Relaxed structures: Ga6N3P2As

In Ga6N3P2As, one Ga atom in 12 (site 4 of 6) was replaced by B, Zn or Cd. All runs used one cell of 24 atoms, in which the atoms and the lattice relaxed.

Ga6N3P2As (Pm), relaxed in r2SCAN+D3(BJ):
{"group": "Pm", "cell": {"a": 6.13, "b": 3.532, "c": 8.567, "beta": 91.1}, "sites": [["As", "1a", 0.8261, 0, 0.9122], ["Ga", "1a", 0.2062, 0, 0.3653], ["Ga", "1a", 0.4573, 0, 0.0038], ["Ga", "1a", 0.8715, 0, 0.6379], ["Ga", "1b", 0.0405, 0.5, 0.0043], ["Ga", "1b", 0.3151, 0.5, 0.6883], ["Ga", "1b", 0.6251, 0.5, 0.2984], ["N", "1a", 0.1867, 0, 0.6003], ["N", "1a", 0.4794, 0, 0.2351], ["N", "1b", 0.3309, 0.5, 0.92], ["P", "1b", 0.0081, 0.5, 0.2686], ["P", "1b", 0.653, 0.5, 0.5659]]}

Ga6N3P2As (Pm), relaxed in HSE06:
{"group": "Pm", "cell": {"a": 6.167, "b": 3.544, "c": 8.601, "beta": 91.01}, "sites": [["As", "1a", 0.8259, 0, 0.9122], ["Ga", "1a", 0.2067, 0, 0.3654], ["Ga", "1a", 0.4566, 0, 0.0041], ["Ga", "1a", 0.8728, 0, 0.6375], ["Ga", "1b", 0.0407, 0.5, 0.004], ["Ga", "1b", 0.3149, 0.5, 0.6885], ["Ga", "1b", 0.6246, 0.5, 0.2983], ["N", "1a", 0.187, 0, 0.6], ["N", "1a", 0.4793, 0, 0.2352], ["N", "1b", 0.3304, 0.5, 0.9201], ["P", "1b", 0.0079, 0.5, 0.2688], ["P", "1b", 0.6533, 0.5, 0.566]]}

Ga6N3P2As (Pm), relaxed in HSE03:
{"group": "Pm", "cell": {"a": 6.173, "b": 3.548, "c": 8.609, "beta": 91.0}, "sites": [["As", "1b", 0.8259, 0.5, 0.9122], ["Ga", "1a", 0.0408, 0, 0.004], ["Ga", "1a", 0.315, 0, 0.6885], ["Ga", "1a", 0.6245, 0, 0.2984], ["Ga", "1b", 0.2066, 0.5, 0.3654], ["Ga", "1b", 0.4565, 0.5, 0.0042], ["Ga", "1b", 0.8729, 0.5, 0.6374], ["N", "1a", 0.3304, 0, 0.92], ["N", "1b", 0.187, 0.5, 0.6], ["N", "1b", 0.4792, 0.5, 0.2352], ["P", "1a", 0.0078, 0, 0.2687], ["P", "1a", 0.6534, 0, 0.566]]}

B substituting for Ga (site 4 of 6) in Ga6N3P2As (Pm), 1 in 12, relaxed in r2SCAN:
24
Lattice="0 7.021 0 -6.0312 3.5105 -0.0586 0.0815 -3.5105 8.5345" pbc="T T T"
Ga -5.792 3.471 -0.043
Ga -5.792 7.06 -0.043
N -3.997 3.511 0.641
N -3.997 7.021 0.641
As -1.03 1.755 0.724
As -1.012 5.266 0.985
Ga -4.107 3.532 2.62
Ga -4.107 6.999 2.62
Ga -0.764 1.755 3.073
B -0.687 5.266 3.067
N -5.142 1.755 3.332
N -4.866 5.266 3.36
P -1.915 -0.164 3.61
P -1.915 3.675 3.61
Ga -4.854 1.755 5.385
Ga -4.742 5.266 5.353
Ga -2.213 -0.009 5.904
Ga -2.213 3.519 5.904
P -5.95 3.551 6.236
P -5.95 6.981 6.236
N -3.09 1.755 6.446
N -3.081 5.266 6.475
Ga -3.179 5.266 8.45
Ga -3.146 1.755 8.47

B substituting for Ga (site 4 of 6) in Ga6N3P2As (Pm), 1 in 12, relaxed in PBEsol:
24
Lattice="0 6.9894 0 -6.0335 3.4947 -0.0562 0.0782 -3.4947 8.5219" pbc="T T T"
Ga -5.791 3.449 -0.047
Ga -5.791 7.035 -0.047
N -3.997 3.494 0.642
N -3.997 6.99 0.642
As -1.035 1.747 0.73
As -1.026 5.242 1.001
Ga -4.106 3.512 2.619
Ga -4.106 6.972 2.619
Ga -0.755 1.747 3.084
B -0.673 5.242 3.072
N -5.14 1.747 3.326
N -4.858 5.242 3.354
P -1.906 -0.176 3.603
P -1.906 3.67 3.603
Ga -4.738 5.242 5.34
Ga -4.857 1.747 5.375
Ga -2.227 -0.008 5.897
Ga -2.227 3.503 5.897
P -5.967 3.539 6.223
P -5.967 6.945 6.223
N -3.103 1.747 6.435
N -3.089 5.242 6.469
Ga -3.189 5.242 8.438
Ga -3.158 1.747 8.455

B substituting for Ga (site 4 of 6) in Ga6N3P2As (Pm), 1 in 12, relaxed in r2SCAN+D3(BJ):
24
Lattice="0 6.9918 0 -6.0063 3.4959 -0.061 0.0848 -3.4959 8.5023" pbc="T T T"
Ga -5.768 3.456 -0.047
Ga -5.768 7.032 -0.047
N -3.979 3.496 0.637
N -3.979 6.992 0.637
As -1.027 1.748 0.722
As -1.01 5.244 0.983
Ga -4.089 3.514 2.609
Ga -4.089 6.974 2.609
Ga -0.76 1.748 3.064
B -0.686 5.244 3.056
N -5.115 1.748 3.315
N -4.842 5.244 3.342
P -1.908 -0.164 3.597
P -1.908 3.66 3.597
Ga -4.716 5.244 5.327
Ga -4.829 1.748 5.359
Ga -2.203 -0.008 5.884
Ga -2.203 3.504 5.884
P -5.924 3.537 6.208
P -5.924 6.951 6.208
N -3.075 1.748 6.422
N -3.065 5.244 6.451
Ga -3.13 1.748 8.438
Ga -3.163 5.244 8.418

B substituting for Ga (site 4 of 6) in Ga6N3P2As (Pm), 1 in 12, relaxed in HSE06:
24
Lattice="0 7.0164 0 -6.0365 3.5082 -0.0566 0.0787 -3.5082 8.535" pbc="T T T"
Ga -5.797 3.466 -0.039
Ga -5.797 7.058 -0.039
N -4.002 3.508 0.642
N -4.002 7.017 0.642
As -1.034 1.754 0.724
As -1.017 5.262 0.998
Ga -4.114 3.53 2.619
Ga -4.114 6.995 2.619
Ga -0.76 1.754 3.078
B -0.683 5.262 3.073
N -5.144 1.754 3.334
N -4.868 5.262 3.359
P -1.913 -0.171 3.61
P -1.913 3.679 3.61
Ga -4.739 5.262 5.348
Ga -4.86 1.754 5.384
Ga -2.221 -0.008 5.908
Ga -2.221 3.516 5.908
P -5.959 3.552 6.236
P -5.959 6.972 6.236
N -3.097 1.754 6.447
N -3.086 5.262 6.476
Ga -3.19 5.262 8.449
Ga -3.156 1.754 8.472

B substituting for Ga (site 4 of 6) in Ga6N3P2As (Pm), 1 in 12, relaxed in HSE03:
24
Lattice="0 7.0223 0 -6.0429 3.5112 -0.0563 0.0782 -3.5112 8.5431" pbc="T T T"
Ga -5.803 3.469 -0.039
Ga -5.803 7.064 -0.039
N -4.007 3.511 0.643
N -4.007 7.023 0.643
As -1.036 1.756 0.725
As -1.018 5.267 1
Ga -4.117 3.533 2.621
Ga -4.117 7 2.621
Ga -0.761 1.756 3.082
B -0.682 5.267 3.076
N -5.151 1.756 3.338
N -4.873 5.267 3.363
P -1.914 -0.172 3.613
P -1.914 3.683 3.613
Ga -4.866 1.756 5.39
Ga -4.745 5.267 5.354
Ga -2.224 -0.008 5.913
Ga -2.224 3.519 5.913
P -5.966 3.555 6.242
P -5.966 6.978 6.242
N -3.101 1.756 6.453
N -3.09 5.267 6.483
Ga -3.16 1.756 8.48
Ga -3.194 5.267 8.457

Zn substituting for Ga (site 4 of 6) in Ga6N3P2As (Pm), 1 in 12, relaxed in r2SCAN:
24
Lattice="0 6.902 0 -6.2578 3.451 -0.0208 0.0303 -3.451 8.6181" pbc="T T T"
N -4.209 3.448 0.676
N -4.209 6.905 0.676
As -1.116 1.726 0.771
As -1.133 5.177 0.823
Ga -4.266 3.436 2.689
Ga -4.266 6.917 2.689
Ga -0.787 1.726 3.134
Zn -0.685 5.177 3.159
N -4.99 1.726 3.449
N -5.096 5.177 3.437
P -2.159 -0.047 3.716
P -2.159 3.498 3.716
Ga -4.919 1.726 5.428
Ga -4.954 5.177 5.452
Ga -2.336 0.004 6.005
Ga -2.336 3.447 6.005
P -6.216 3.438 6.282
P -6.216 6.915 6.282
N -3.245 1.726 6.583
N -3.252 5.177 6.577
Ga -5.958 -0.024 8.535
Ga -5.958 3.475 8.535
Ga -3.367 1.726 8.564
Ga -3.383 5.177 8.562

Zn substituting for Ga (site 4 of 6) in Ga6N3P2As (Pm), 1 in 12, relaxed in PBEsol:
24
Lattice="0 6.8688 0 -6.2618 3.4344 -0.0183 0.0269 -3.4344 8.599" pbc="T T T"
N -4.218 3.432 0.674
N -4.218 6.871 0.674
As -1.128 1.717 0.776
As -1.148 5.152 0.843
Ga -4.264 3.424 2.679
Ga -4.264 6.879 2.679
Ga -0.781 1.717 3.143
Zn -0.659 5.152 3.171
N -4.979 1.717 3.441
N -5.092 5.152 3.427
P -2.156 -0.059 3.705
P -2.156 3.494 3.705
Ga -4.912 1.717 5.416
Ga -4.951 5.152 5.437
Ga -2.346 0.003 5.994
Ga -2.346 3.431 5.994
P -6.234 3.42 6.258
P -6.234 6.883 6.258
N -3.25 1.717 6.573
N -3.261 5.152 6.566
Ga -5.97 -0.029 8.511
Ga -3.382 1.717 8.548
Ga -5.97 3.463 8.511
Ga -3.397 5.152 8.546

Zn substituting for Ga (site 4 of 6) in Ga6N3P2As (Pm), 1 in 12, relaxed in r2SCAN+D3(BJ):
24
Lattice="0 6.87 0 -6.2332 3.435 -0.0215 0.0312 -3.435 8.5863" pbc="T T T"
N -4.192 3.433 0.672
N -4.192 6.872 0.672
As -1.114 1.717 0.77
As -1.131 5.152 0.822
Ga -4.248 3.422 2.677
Ga -4.248 6.883 2.677
Ga -0.783 1.717 3.124
Zn -0.681 5.152 3.149
N -4.967 1.717 3.433
N -5.074 5.152 3.421
P -2.153 -0.048 3.704
P -2.153 3.483 3.704
Ga -4.895 1.717 5.404
Ga -4.93 5.152 5.429
Ga -2.325 0.004 5.986
Ga -2.325 3.431 5.986
P -6.193 3.422 6.255
P -6.193 6.883 6.255
N -3.232 1.717 6.56
N -3.239 5.152 6.554
Ga -5.935 -0.024 8.5
Ga -3.353 1.717 8.533
Ga -5.935 3.459 8.5
Ga -3.369 5.152 8.533

Zn substituting for Ga (site 4 of 6) in Ga6N3P2As (Pm), 1 in 12, relaxed in HSE06:
24
Lattice="0 6.8906 0 -6.2805 3.4453 -0.0203 0.0297 -3.4453 8.6169" pbc="T T T"
N -4.231 3.442 0.672
N -4.231 6.894 0.672
As -1.132 1.723 0.781
As -1.154 5.168 0.835
Ga -4.281 3.431 2.687
Ga -4.281 6.904 2.687
Ga -0.783 1.723 3.148
Zn -0.668 5.168 3.176
N -5.112 5.168 3.435
N -4.992 1.723 3.451
P -2.17 -0.047 3.713
P -2.17 3.493 3.713
Ga -4.923 1.723 5.426
Ga -4.964 5.168 5.449
Ga -2.347 0.004 6.004
Ga -2.347 3.441 6.004
P -6.241 3.431 6.273
P -6.241 6.905 6.273
N -3.255 1.723 6.584
N -3.265 5.168 6.577
Ga -5.979 -0.026 8.528
Ga -5.979 3.471 8.528
Ga -3.391 1.723 8.559
Ga -3.404 5.168 8.558

Zn substituting for Ga (site 4 of 6) in Ga6N3P2As (Pm), 1 in 12, relaxed in HSE03:
24
Lattice="0 6.897 0 -6.2864 3.4485 -0.0191 0.0281 -3.4485 8.6251" pbc="T T T"
N -4.235 3.445 0.674
N -4.235 6.9 0.674
As -1.132 1.724 0.78
As -1.153 5.173 0.833
Ga -4.286 3.435 2.69
Ga -4.286 6.911 2.69
Ga -0.783 1.724 3.15
Zn -0.668 5.173 3.178
N -5.117 5.173 3.44
N -4.998 1.724 3.455
P -2.173 -0.048 3.718
P -2.173 3.496 3.718
Ga -4.93 1.724 5.432
Ga -4.971 5.173 5.455
Ga -2.351 0.004 6.011
Ga -2.351 3.445 6.011
P -6.249 3.434 6.281
P -6.249 6.911 6.281
N -3.26 1.724 6.591
N -3.27 5.173 6.584
Ga -5.986 -0.026 8.539
Ga -5.986 3.474 8.539
Ga -3.395 1.724 8.568
Ga -3.409 5.173 8.567

Cd substituting for Ga (site 4 of 6) in Ga6N3P2As (Pm), 1 in 12, relaxed in r2SCAN:
24
Lattice="0 6.943 0 -6.3319 3.4715 -0.0209 0.031 -3.4715 8.6564" pbc="T T T"
N -4.274 3.47 0.679
As -1.154 5.207 0.678
N -4.274 6.944 0.679
As -1.131 1.736 0.765
Ga -4.316 3.462 2.693
Ga -4.316 6.953 2.693
Ga -0.782 1.736 3.132
Cd -0.708 5.207 3.17
N -4.919 1.736 3.48
N -5.16 5.207 3.454
P -2.253 0.042 3.781
P -2.253 3.43 3.781
Ga -4.931 1.736 5.451
Ga -5.017 5.207 5.489
Ga -2.357 0.008 6.072
Ga -2.357 3.464 6.072
P -6.272 3.44 6.292
P -6.272 6.974 6.292
N -3.283 1.736 6.634
N -3.288 5.207 6.618
Ga -6.032 -0.003 8.56
Ga -3.429 1.736 8.603
Ga -6.032 3.474 8.56
Ga -3.431 5.207 8.611

Cd substituting for Ga (site 4 of 6) in Ga6N3P2As (Pm), 1 in 12, relaxed in PBEsol:
24
Lattice="0 6.9071 0 -6.3336 3.4535 -0.0174 0.0262 -3.4535 8.6388" pbc="T T T"
N -4.279 3.453 0.68
As -1.165 5.18 0.696
N -4.279 6.908 0.68
As -1.144 1.727 0.77
Ga -4.316 3.448 2.686
Ga -4.316 6.913 2.686
Ga -0.771 1.727 3.138
Cd -0.697 5.18 3.178
N -5.151 5.18 3.448
N -4.918 1.727 3.471
P -2.252 0.037 3.773
P -2.252 3.416 3.773
Ga -4.924 1.727 5.438
Ga -5.01 5.18 5.477
Ga -2.365 0.007 6.066
Ga -2.365 3.446 6.066
P -6.287 3.421 6.27
P -6.287 6.94 6.27
N -3.288 1.727 6.627
N -3.296 5.18 6.609
Ga -6.039 -0.004 8.537
Ga -6.039 3.458 8.537
Ga -3.444 1.727 8.589
Ga -3.446 5.18 8.596

Cd substituting for Ga (site 4 of 6) in Ga6N3P2As (Pm), 1 in 12, relaxed in r2SCAN+D3(BJ):
24
Lattice="0 6.9113 0 -6.3071 3.4556 -0.0226 0.0332 -3.4556 8.6224" pbc="T T T"
N -4.258 3.455 0.675
As -1.153 5.183 0.678
N -4.258 6.912 0.675
As -1.131 1.728 0.763
Ga -4.298 3.449 2.679
Ga -4.298 6.918 2.679
Ga -0.779 1.728 3.121
Cd -0.7 5.183 3.16
N -5.138 5.183 3.437
N -4.893 1.728 3.463
P -2.245 0.04 3.766
P -2.245 3.415 3.766
Ga -4.906 1.728 5.427
Ga -4.991 5.183 5.464
Ga -2.345 0.007 6.051
Ga -2.345 3.448 6.051
P -6.247 3.425 6.262
P -6.247 6.942 6.262
N -3.268 1.728 6.609
N -3.274 5.183 6.593
Ga -6.008 -0.003 8.523
Ga -6.008 3.458 8.523
Ga -3.415 1.728 8.57
Ga -3.417 5.183 8.579

Cd substituting for Ga (site 4 of 6) in Ga6N3P2As (Pm), 1 in 12, relaxed in HSE06:
24
Lattice="0 6.9293 0 -6.3487 3.4647 -0.0173 0.0261 -3.4647 8.6554" pbc="T T T"
N -4.289 3.463 0.68
As -1.166 5.197 0.688
N -4.289 6.931 0.68
As -1.142 1.732 0.77
Ga -4.331 3.453 2.693
Ga -4.331 6.941 2.693
Ga -0.772 1.732 3.138
Cd -0.708 5.197 3.176
N -4.937 1.732 3.481
N -5.169 5.197 3.456
P -2.262 0.045 3.781
P -2.262 3.42 3.781
Ga -4.939 1.732 5.45
Ga -5.024 5.197 5.489
Ga -2.369 0.008 6.076
Ga -2.369 3.456 6.076
P -6.294 3.434 6.289
P -6.294 6.96 6.289
N -3.295 1.732 6.636
N -3.3 5.197 6.62
Ga -6.05 -0.004 8.56
Ga -3.45 1.732 8.602
Ga -6.05 3.468 8.56
Ga -3.452 5.197 8.61

Cd substituting for Ga (site 4 of 6) in Ga6N3P2As (Pm), 1 in 12, relaxed in HSE03:
24
Lattice="0 6.9356 0 -6.3554 3.4678 -0.0166 0.0251 -3.4678 8.6638" pbc="T T T"
N -4.293 3.466 0.681
As -1.167 5.202 0.687
N -4.293 6.937 0.681
As -1.143 1.734 0.771
Ga -4.335 3.456 2.697
Ga -4.335 6.947 2.697
Ga -0.773 1.734 3.142
Cd -0.709 5.202 3.179
N -4.942 1.734 3.485
N -5.175 5.202 3.46
P -2.264 0.044 3.786
P -2.264 3.423 3.786
Ga -4.945 1.734 5.455
Ga -5.031 5.202 5.495
Ga -2.373 0.008 6.082
Ga -2.373 3.46 6.082
P -6.302 3.437 6.296
P -6.302 6.967 6.296
N -3.3 1.734 6.643
N -3.305 5.202 6.627
Ga -6.057 -0.003 8.569
Ga -3.455 1.734 8.61
Ga -6.057 3.471 8.569
Ga -3.456 5.202 8.619
